Fe6In2B (P-62m)

Fe6In2B was built from Fe6Ga2B (P-62m) by replacing Ga by In.

How was it computed?
VASP relaxed the cell in PBEsol, with PBE PAW potentials (B, Fe, In_d), a 520 eV cutoff, Gaussian smearing of 0.1 eV. A copy was also relaxed with the hybrid HSE06 (our DFT code) and r2SCAN (our DFT code).

Computing times, on virtual CPUs of a shared AMD EPYC server
Method | k-points | One run
PBEsol (VASP) | 6×6×12 | not given
r2SCAN (our DFT code) | 6×6×12 | 2 min on 1 CPU
HISS (our DFT code) | 6×6×11 | 1.9 min on 16 CPUs
HSE06 (our DFT code) | 6×6×11 | 1.8 min on 16 CPUs
PBEsol+DMFT (w2dynamics) | 16×8×8 | not given
One run is the wall time to compute the 9-atom cell from scratch, at fixed geometry with those k-points, plus any analysis of its bands, orbitals and charges, which differs between methods. DMFT's k-points and times are for primitive cells, which can have fewer atoms, and one run covers its bands and all the iterations of its loop.

The anisotropy is the energy with the spins across an axis, as a mean over such directions, less that with them along it. Here that axis is the crystal's main axis of symmetry. It is the spin-orbit part alone, with no dipolar or shape energy, for a perfectly ordered crystal at 0 K, from the magnetic force theorem on a finer k-mesh than the one listed (in the first method, 11×11×22). In tests on 17 metals, PBEsol gave the measured sign for 16, but came within a factor of two for only 10. HSE06 tends to make a metal's bands too wide and its moments too large, so a GGA is often nearer to measurement. The spins were started parallel, and another order may lie lower.

Where are the atoms?
The crystal is hexagonal (P-62m). Its primitive cell in extended XYZ format, in Å:
9
Lattice="6.7481 0 0 -3.374 5.844 0 0 0 2.9342" pbc="T T T"
B 0 0 1.467
Fe 1.51 0 0
Fe 2.619 4.536 0
Fe -0.755 1.308 0
Fe 4.502 0 1.467
Fe 1.123 1.945 1.467
Fe -2.251 3.899 1.467
In 0 3.896 0
In 3.374 1.948 0

What does the calculation predict?
Method | Formation energy (eV/atom) | Spin moment per atom (μB) | Volume per atom (Å³) | Magnetocrystalline anisotropy (positive for an easy axis), in meV/atom
PBEsol | 0.049 | 1.53 | 12.86 | −0.034
HSE06 | 0.056 | 1.86 | 13.97 | n/a
r2SCAN | 0.063 | 1.72 | 13.47 | 0.056

It has no band gap in PBEsol, and the states at the Fermi level are mainly Fe d. It has none in HISS or HSE06 either. Dynamical mean-field theory (PBEsol+DMFT in w2dynamics; U = 6.6 eV and J = 0.82 eV on Fe d) describes the paramagnet at 600 K. Such results depend on U and J. The paramagnet is a bad metal, in which d electrons of Fe scatter too strongly to form quasiparticles, so it has no mass enhancement. It has unscreened d moments of up to 1.9 μB.

What is known of its stability?
At 0 K, PBEsol in our DFT code finds no imaginary vibration at the zone centre. In PBEsol it is unstable against its elements.